Tetragonal ScAlGe from first principles

The starting structure is a calculated one from the Alexandria database (agm002046597).

The geometry is from r2SCAN (our DFT code, 500 eV cutoff) under symmetry constraints. Values from PBEsol (our DFT code) and the machine-learned potential PET-MAD-S 1.6 follow a separate relaxation.

Computing times, on virtual CPUs of a shared AMD EPYC server
Method | k-points | One run
r2SCAN (our DFT code) | 9×9×5 | 26 s on 1 CPU
r2SCAN (VASP) | 9×9×5 | not given
PBEsol (our DFT code) | 9×9×5 | 15 s on 1 CPU
r2SCAN+SOC (our DFT code) | 9×9×5 | 54 s on 1 CPU
HSE06 (our DFT code) | 9×9×5 | 66 s on 4 CPUs
HISS (our DFT code) | 9×9×5 | 65 s on 4 CPUs
PET-MAD-S 1.6 | n/a | under 1 s on 1 CPU
One run is the wall time to compute the 6-atom cell from scratch, at fixed geometry with those k-points, plus any analysis of its bands, orbitals and charges, which differs between methods.

The density of states is a broadened average over interpolated bands, and can be 20% or more from the value at the Fermi level itself.

Property | Method and value
Formation energy (eV/atom) | r2SCAN gives −0.560, PBEsol gives −0.568, PET-MAD-S 1.6 gives −0.557
Volume per atom (Å³) | r2SCAN gives 17.93, PBEsol gives 17.65, PET-MAD-S 1.6 gives 18.02
Bulk modulus (GPa) | PBEsol gives 91
Density of states at E_F (states/eV per atom) | r2SCAN gives 0.48, PBEsol gives 0.53
Highest phonon at Γ (cm⁻¹) | PBEsol gives 316, PET-MAD-S 1.6 gives 306

It has no band gap in r2SCAN, and the states at the Fermi level are mainly Sc d and Ge p. It has none in HSE06 or HISS either.

A sample of this composition has been made, with a cell that fits Cmcm (quoted by Materials Cloud (n.d.)).

At 0 K, PBEsol finds no imaginary vibration at the zone centre, though PET-MAD-S 1.6 finds almost no stiffness against one strain.

The crystal is tetragonal (P4/nmm). Its primitive cell in JSON:
{"lattice_angstrom": [[3.8757, 0.0, 0.0], [0.0, 3.8757, 0.0], [0.0, 0.0, 7.1612]], "species": ["Al", "Al", "Sc", "Sc", "Ge", "Ge"], "fractional": [[0.0, 0.0, 0.0], [0.5, 0.5, 0.0], [0.5, 0.0, 0.3356], [0.0, 0.5, 0.6644], [0.5, 0.0, 0.7216], [0.0, 0.5, 0.2784]]}